Computed properties of CoGa2Te4 (P-42m)

This crystal was built from FeGa2Te4 (P-42m; itself made from FeGa2Se4 by substitution) by replacing Fe by Co.

Method
VASP relaxed the cell in PBE, with PBE PAW potentials (Co, Ga_d, Te), a 450 eV cutoff, Gaussian smearing of 0.1 eV. A copy was also relaxed with the machine-learned potential PET-OMat-S.

Computing times, on virtual CPUs of a shared server
Method | k-points | One run
PBE (VASP) | 5×5×3 | 3.6 min on 8 CPUs
PET-OMat-S | n/a | under 1 s on 1 CPU
One run is the wall time to compute the 14-atom cell from scratch, at fixed geometry with those k-points, plus any analysis of its bands, orbitals and charges, which differs between methods.

Spin-orbit coupling is left out of the properties listed below, though the crystal holds Te. Bulk CoGa2Te4 was computed with one antiparallel order, which can lower its symmetry. At its relaxed geometry under PBE, the parallel order ends about 70 meV per magnetic atom higher, and no other order was tried.

Structure
data_CoGa2Te4
_symmetry_space_group_name_H-M 'P-42m'
_symmetry_Int_Tables_number 111
_cell_length_a 5.964
_cell_length_b 5.964
_cell_length_c 5.96
_cell_angle_alpha 90
_cell_angle_beta 90
_cell_angle_gamma 90
loop_
_atom_site_label
_atom_site_fract_x
_atom_site_fract_y
_atom_site_fract_z
Co1 0 0 0
Ga1 0 0.5 0.5
Te1 0.2592 0.7408 0.2217

Ga has 4 Te at 2.68 Å; Co has 4 Te at 2.55 Å.

Properties
Band gap (eV): PBE gives 0.07
Formation energy (eV/atom): PBE gives −0.179, PET-OMat-S gives −0.179
Volume per atom (Å³): PBE gives 30.29, PET-OMat-S gives 30.71
Bulk modulus (GPa): PET-OMat-S gives 31

Stability
At 0 K, PET-OMat-S finds no imaginary vibration in a supercell of 56 atoms.